Orthorhombic NiPd3Co4 from first principles

NiPd3Co4 was modelled from IrCo (I41/amd) by replacing 25% of the Ir by Ni in an ordered pattern, then replacing Ir by Pd.

The geometry is from r2SCAN (our DFT code, 500 eV cutoff) under symmetry constraints. Single-point runs followed with PBEsol+SOC (VASP). Values from PBEsol (our DFT code) follow a separate relaxation.

Computing times, on virtual CPUs of a shared AMD EPYC server
Method | k-points | One run
r2SCAN (our DFT code) | 9×9×7 | 4.6 min on 1 CPU
PBEsol (our DFT code) | 9×9×7 | 3.4 min on 1 CPU
PBEsol+SOC (VASP) | 9×9×7 | not given
r2SCAN+rVV10 (our DFT code) | 9×9×7 | 81 s on 2 CPUs
PBEsol+DMFT (w2dynamics) | 8×8×6 | not given
One run is the wall time to compute the 8-atom cell from scratch, at fixed geometry with those k-points, plus any analysis of its bands, orbitals and charges, which differs between methods. DMFT's k-points and times are for primitive cells, which can have fewer atoms, and one run covers its bands and all the iterations of its loop.

r2SCAN tends to overstate a metal's moments. The density of states is a broadened average over interpolated bands, and can be 20% or more from the value at the Fermi level itself. Bulk NiPd3Co4 was computed with parallel spins. At its relaxed geometry under PBEsol, the lower of two antiparallel starts ends about 115 meV per magnetic atom higher, and no other order was tried.

Property | r2SCAN | PBEsol | PBEsol+SOC
Formation energy (eV/atom) | 0.043 | 0.088 | n/a
Spin moment per atom (μB) | 1.20 | 1.11 | 1.12
Volume per atom (Å³) | 12.56 | 12.17 | n/a
Bulk modulus (GPa) | n/a | 216 | n/a
Density of states at E_F (states/eV per atom) | 0.75 | 1.15 | 1.14

It has no band gap in r2SCAN. The machine-learned potential PET-OMat-S disagrees on the bulk modulus, giving 148 GPa. Local-orbital PBEsol in the program CP2K has no result, as it didn't converge within the allowed steps. The hybrid HSE06 in our DFT code has no result, as its relaxation didn't settle in 14 steps. Dynamical mean-field theory (PBEsol+DMFT in w2dynamics; U = 7.3 eV and J = 0.88 eV on Co d; U = 8.5 eV and J = 0.93 eV on Ni d; U = 5.1 eV and J = 0.7 eV on Pd d) describes the paramagnet at 600 K. Such results depend on U and J. The paramagnet is a bad metal, in which d electrons of Co scatter too strongly to form quasiparticles, so it has no mass enhancement. It has unscreened d moments of up to 1.8 μB.

At 0 K, r2SCAN finds no imaginary vibration at the zone centre. In r2SCAN it is unstable against its elements.

{"space_group": "C222 (No. 21)", "abc_angstrom": [5.319, 7.072, 5.341], "angles": [90, 90, 90], "sites": [["Co", "4k", 0.25, 0.75, 0.2453], ["Co", "2b", 0, 0.5, 0], ["Co", "2d", 0, 0, 0.5], ["Ni", "2a", 0, 0, 0], ["Pd", "2c", 0, 0.5, 0.5], ["Pd", "4k", 0.25, 0.25, 0.2373]]}